Computed properties of GaNbO4 (Cmmm)

The starting structure is that of GeO2 (P4_2/mnm), with Ge replaced by equal parts of Ga and Nb in one ordered arrangement.

VASP relaxed the cell in PBE, with PBE PAW potentials (O, Ga_d, Nb_sv), a 520 eV cutoff, Gaussian smearing of 0.02 eV. That geometry also served for the hybrid HSE06@PBE (GPAW) and r2SCAN (VASP). A copy was also relaxed with the machine-learned potential MACE-MPA-0.

The crystal is orthorhombic (Cmmm). Its primitive cell in JSON:
{"lattice_angstrom": [[3.4, -3.2735, 0.0], [3.4, 3.2735, 0.0], [0.0, 0.0, 3.0384]], "species": ["O", "O", "O", "O", "Ga", "Nb"], "fractional": [[0.3036, 0.6964, 0.0], [0.8089, 0.8089, 0.5], [0.6964, 0.3036, 0.0], [0.1911, 0.1911, 0.5], [0.5, 0.5, 0.5], [0.0, 0.0, 0.0]]}

Nb has 6 O at 1.99 to 2.00 Å; Ga has 6 O at 1.99 to 2.10 Å.

Band gap (eV): PBE gives 1.59, HSE06@PBE gives 3.47, r2SCAN gives 1.98
Formation energy (eV/atom): PBE gives −2.307, MACE-MPA-0 gives −2.385
Volume per atom (Å³): PBE gives 11.27, MACE-MPA-0 gives 11.39
Bulk modulus (GPa): PBE gives 178, MACE-MPA-0 gives 174
Harmonic-mean electron mass (m_e): PBE gives 0.578, r2SCAN gives 0.612
Harmonic-mean hole mass (m_e): PBE gives 1.85, r2SCAN gives 1.85

In PBE the gap is direct; the valence edge is mainly O p; the conduction edge is mainly Nb d.

At 0 K, PBE finds it unstable, with imaginary vibration at the zone centre (down to 69i cm⁻¹).

Computing times, on virtual CPUs of a shared server
Method | k-points | One run
PBE (VASP) | 5×5×8 | not given
r2SCAN (VASP) | 5×5×8 | not given
HSE06@PBE (GPAW) | 3×3×5 | 72 s on 2 CPUs
MACE-MPA-0 | n/a | under 1 s on 1 CPU
One run is the wall time to compute the 6-atom cell from scratch, at fixed geometry with those k-points, plus any analysis of its bands, orbitals and charges, which differs between methods.